Relaxed structures: AgInSTe

In AgInSTe, every In atom was replaced by Al, Ga or Y. Each began in the structure of AgInSTe, and the atoms and the lattice relaxed within its symmetry.

AgGaSTe (R3m), relaxed in PBEsol (VASP):
{"group": "R3m", "cell": {"a": 3.764, "c": 19.997}, "sites": [["Ag", "3a", 0, 0, 0.2426], ["Ga", "3a", 0, 0, 0.7613], ["S", "3a", 0, 0, 0.4935], ["Te", "3a", 0, 0, 0.0025]]}

AgYSTe (R3m), held on the lattice of AgInSTe, relaxed in PBEsol (VASP):
{"group": "R3m", "cell": {"a": 3.961, "c": 19.926}, "sites": [["Ag", "3a", 0, 0, 0.764], ["S", "3a", 0, 0, 0.4987], ["Te", "3a", 0, 0, 0.0013], ["Y", "3a", 0, 0, 0.236]]}
